Monoclinic Sr2AgSn from first principles

Sr2AgSn was built from Sr2AgAl (P21/m) by replacing Al by Sn.

The DFT code relaxed the cell in r2SCAN, with the DFT code's soft PAW datasets, plane waves to 500 eV, Gaussian smearing of 0.1 eV. A copy was also relaxed with the hybrid HSE06, PBEsol and the machine-learned potential PET-OMat-S.

Computing times, on virtual CPUs of a shared AMD EPYC server
Method | k-points | One run
r2SCAN | 7×9×5 | 2.5 min on 1 CPU
PBEsol | 7×9×5 | 1.7 min on 1 CPU
HSE06 | 6×7×4 | 50 s on 8 CPUs
PET-OMat-S | n/a | under 1 s on 1 CPU
One run is the wall time to compute the 8-atom cell from scratch, at fixed geometry with those k-points, plus any analysis of its bands, orbitals and charges, which differs between methods.

HSE06 tends to make a metal's bands too wide and its moments too large, so a GGA is often nearer to measurement. The density of states is a broadened average over interpolated bands, and can be 20% or more from the value at the Fermi level itself.

Property | r2SCAN | HSE06 | PBEsol | PET-OMat-S
Formation energy (eV/atom) | −0.538 | −0.494 | −0.489 | −0.482
Volume per atom (Å³) | 33.63 | 34.21 | 32.23 | 34.16
Bulk modulus (GPa) | 32 | n/a | 32 | 27
Density of states at E_F (states/eV per atom) | 0.60 | 0.55 | 0.62 | n/a
Shear modulus (GPa) | 18 | n/a | 17 | 14
Debye temperature from elasticity (K) | 193 | n/a | 187 | 174
Highest phonon at Γ (cm⁻¹) | n/a | n/a | 139 | 124

It has no band gap in r2SCAN. It has none in HSE06 either.

At 0 K, PBEsol finds no imaginary vibration at the zone centre.

data_Sr2AgSn
_symmetry_space_group_name_H-M 'P21/m'
_symmetry_Int_Tables_number 11
_cell_length_a 6.415
_cell_length_b 4.913
_cell_length_c 9.11
_cell_angle_alpha 90
_cell_angle_beta 110.47
_cell_angle_gamma 90
loop_
_atom_site_label
_atom_site_fract_x
_atom_site_fract_y
_atom_site_fract_z
Sn1 0.8576 0.25 0.2132
Sr1 0.213 0.75 0.4325
Sr2 0.2916 0.25 0.0738
Ag1 0.3361 0.25 0.719